Relaxed structures: HfZrO4

In HfZrO4, a fraction x of the Hf atoms was replaced by Ge. Every composition used one cell of 12 atoms with 2 of these sites, and the atoms and the lattice relaxed.

HfGeZr2O8 (P-42m), relaxed in PBE (Quantum ESPRESSO):
{"group": "P-42m", "cell": {"a": 5.09, "c": 5.097}, "sites": [["Ge", "1a", 0, 0, 0], ["Hf", "1d", 0.5, 0.5, 0], ["O", "4n", 0.2059, 0.2059, 0.2024], ["O", "4n", 0.3006, 0.3006, 0.6996], ["Zr", "2f", 0, 0.5, 0.5]]}
